Relaxed structures: BaPb2F5I

Films of BaPb2F5I with (100) faces were cut to different thicknesses. Each has the bulk's composition, and bare surfaces. The in-plane lattice was held at the bulk's, and all atoms relaxed.

BaPb2F5I (P4/nmm), relaxed in PBEsol:
{"group": "P4/nmm", "origin": 2, "cell": {"a": 5.991, "c": 9.89}, "sites": [["Ba", "2a", 0.25, 0.75, 0], ["F", "2c", 0.25, 0.25, 0.9652], ["F", "8j", 0.0144, 0.0144, 0.1793], ["I", "2b", 0.25, 0.75, 0.5], ["Pb", "2c", 0.25, 0.25, 0.3093], ["Pb", "2c", 0.25, 0.25, 0.7337]]}

The (100) surface of BaPb2F5I (P4/nmm), 6.0 Å film, relaxed in PBEsol:
18
Lattice="5.9907 0 0 0 9.8901 0 0 0 18.8181" pbc="T T F"
F 1.503 8.878 6.249
F 4.488 8.878 6.249
Pb 2.995 7.605 7.135
F 2.995 1.31 7.465
Ba 0 0.384 7.676
I 0 4.093 7.666
Pb 2.995 2.991 8.803
F 1.527 8.396 8.956
F 4.464 8.396 8.956
F 1.469 1.494 9.862
F 4.522 1.494 9.862
Pb 0 6.899 10.015
Ba 2.995 9.506 11.142
I 2.995 5.797 11.152
F 0 8.58 11.353
Pb 0 2.285 11.683
F 1.492 1.012 12.569
F 4.498 1.012 12.569

The (100) surface of BaPb2F5I (P4/nmm), 9.0 Å film, relaxed in PBEsol:
27
Lattice="5.9907 0 0 0 9.8901 0 0 0 21.8134" pbc="T T F"
F 1.511 8.211 6.565
F 4.479 8.211 6.565
F 2.995 0.867 7.279
Pb 2.995 7.004 7.587
I 0 4.495 7.845
Ba 0 9.716 7.817
Pb 2.995 2.87 8.106
F 1.604 8.11 9.306
F 4.387 8.11 9.306
F 1.509 1.642 9.46
F 4.482 1.642 9.46
Pb 0 2.889 10.907
I 2.995 4.78 10.907
Pb 0 7.27 10.907
F 0 9.538 10.907
Ba 2.995 9.782 10.907
F 1.509 1.642 12.353
F 4.482 1.642 12.353
F 1.604 8.11 12.508
F 4.387 8.11 12.508
Pb 2.995 2.87 13.707
I 0 4.495 13.969
Ba 0 9.716 13.997
Pb 2.995 7.004 14.226
F 2.995 0.867 14.535
F 1.511 8.211 15.248
F 4.479 8.211 15.248

The (100) surface of BaPb2F5I (P4/nmm), 12.0 Å film, relaxed in PBEsol:
36
Lattice="5.9907 0 0 0 9.8901 0 0 0 24.8088" pbc="T T F"
F 1.505 8.46 6.519
F 4.486 8.46 6.519
F 2.995 1.1 7.253
Pb 2.995 7.268 7.544
Ba 0 0.082 7.776
I 0 4.63 7.801
Pb 2.995 3.059 8.17
F 1.603 8.364 9.26
F 4.387 8.364 9.26
F 1.506 1.796 9.508
F 4.485 1.796 9.508
Pb 0 7.355 10.753
Pb 0 3.079 10.92
Ba 2.995 0.045 11.011
I 2.995 4.96 10.952
F 0 9.636 11.021
F 1.424 1.842 12.381
F 4.567 1.842 12.381
F 1.571 8.048 12.428
F 4.419 8.048 12.428
F 2.995 0.254 13.788
Ba 0 9.845 13.798
I 0 4.931 13.857
Pb 2.995 6.811 13.889
Pb 2.995 2.535 14.056
F 1.489 8.094 15.301
F 4.501 8.094 15.301
F 1.392 1.526 15.549
F 4.599 1.526 15.549
Pb 0 6.831 16.639
I 2.995 5.26 17.008
Ba 2.995 9.808 17.033
Pb 0 2.622 17.265
F 0 8.79 17.555
F 1.49 1.43 18.29
F 4.5 1.43 18.29
